Relaxed structures: GeSi3C3Sn

Biaxial strain was applied to GeSi3C3Sn in the (0001) plane. Positive strain is tensile. Indices refer to the conventional cell of the ordered crystal (P3m1). The atoms and the rest of the lattice relaxed, so that the only stress is the imposed one.

GeSi3C3Sn (P3m1), -1.5% biaxial strain in the (0001) plane, relaxed in PBEsol (VASP):
{"group": "P3m1", "cell": {"a": 3.302, "c": 11.493}, "sites": [["C", "1a", 0, 0, 0.4923], ["C", "1b", "1/3", "2/3", 0.7053], ["C", "1c", "2/3", "1/3", 0.2781], ["Ge", "1a", 0, 0, 0.0074], ["Si", "1a", 0, 0, 0.3282], ["Si", "1b", "1/3", "2/3", 0.5429], ["Si", "1c", "2/3", "1/3", 0.1139], ["Sn", "1a", 0, 0, 0.7799]]}

GeSi3C3Sn (P3m1), +1.5% biaxial strain in the (0001) plane, relaxed in PBEsol (VASP):
{"group": "P3m1", "cell": {"a": 3.403, "c": 11.32}, "sites": [["C", "1a", 0, 0, 0.4934], ["C", "1b", "1/3", "2/3", 0.7085], ["C", "1c", "2/3", "1/3", 0.2776], ["Ge", "1a", 0, 0, 0.0096], ["Si", "1a", 0, 0, 0.3269], ["Si", "1b", "1/3", "2/3", 0.5426], ["Si", "1c", "2/3", "1/3", 0.1105], ["Sn", "1a", 0, 0, 0.779]]}

GeSi3C3Sn (P3m1), +3% biaxial strain in the (0001) plane, relaxed in PBEsol (VASP):
{"group": "P3m1", "cell": {"a": 3.453, "c": 11.257}, "sites": [["C", "1a", 0, 0, 0.4935], ["C", "1b", "1/3", "2/3", 0.71], ["C", "1c", "2/3", "1/3", 0.277], ["Ge", "1a", 0, 0, 0.0108], ["Si", "1a", 0, 0, 0.3262], ["Si", "1b", "1/3", "2/3", 0.543], ["Si", "1c", "2/3", "1/3", 0.1084], ["Sn", "1a", 0, 0, 0.7792]]}

GeSi3C3Sn (P3m1), +3% biaxial strain in the (0001) plane, other dimensions held, relaxed in PBEsol (VASP):
{"group": "P3m1", "cell": {"a": 3.453, "c": 11.417}, "sites": [["C", "1a", 0, 0, 0.493], ["C", "1b", "1/3", "2/3", 0.7088], ["C", "1c", "2/3", "1/3", 0.2769], ["Ge", "1a", 0, 0, 0.0111], ["Si", "1a", 0, 0, 0.3268], ["Si", "1b", "1/3", "2/3", 0.5431], ["Si", "1c", "2/3", "1/3", 0.1094], ["Sn", "1a", 0, 0, 0.7788]]}
